Hexagonal Sc7V from first principles

This crystal was built from Ti7V (P-6m2; itself made from Ti by substitution) by replacing Ti by Sc.

Method
The geometry is from PBEsol (VASP, 500 eV cutoff) under symmetry constraints. Values from the machine-learned potential PET-OMat-S follow a separate relaxation.

Computing times, on virtual CPUs of a shared server
Method | k-points | Work | Runs | Total CPU time
PBEsol (VASP) | 13×13×2 or 14×14×2 | 5 cells of 8 atoms, relaxed | 28 | 5.1 h
PET-OMat-S | n/a | 5 cells of 8 atoms, relaxed, some with phonons and elastic constants | 113 | 0.7 min
This crystal was computed as one of a series. A total includes any relaxation, mostly from another method's geometry, and further runs for band edges, spin states, other properties or references, whose cells and meshes can differ.

A machine-learned potential finds that this structure, once disturbed, distorts and gains at least 19 meV per atom. The density of states is a broadened average over interpolated bands, and can be 20% or more from the value at the Fermi level itself. The spins were started parallel, and another order may lie lower.

Properties
Property | Method and value
Formation energy (eV/atom) | PBEsol gives 0.134, PET-OMat-S gives 0.117
Spin moment per atom (μB) | PBEsol gives 0.21
Volume per atom (Å³) | PBEsol gives 22.23, PET-OMat-S gives 23.18
Bulk modulus (GPa) | PET-OMat-S gives 55
Density of states at E_F (states/eV per atom) | PBEsol gives 1.84

It has no band gap in PBEsol, and the states at the Fermi level are mainly Sc d and V d.

Stability
At 0 K, PET-OMat-S finds it unstable, with imaginary vibration in a supercell of 32 atoms (down to 73i cm⁻¹). In PBEsol it is unstable against its elements.

Structure
The crystal is hexagonal (P-6m2). Its primitive cell in fractional coordinates:
a, b, c = 3.224, 3.224, 19.753 Å; α, β, γ = 90°, 90°, 120°
Sc 0.3333 0.6667 0.8697
Sc 0.6667 0.3333 0
Sc 0.3333 0.6667 0.1303
Sc 0.6667 0.3333 0.2597
Sc 0.3333 0.6667 0.3938
Sc 0.3333 0.6667 0.6062
Sc 0.6667 0.3333 0.7403
V 0.6667 0.3333 0.5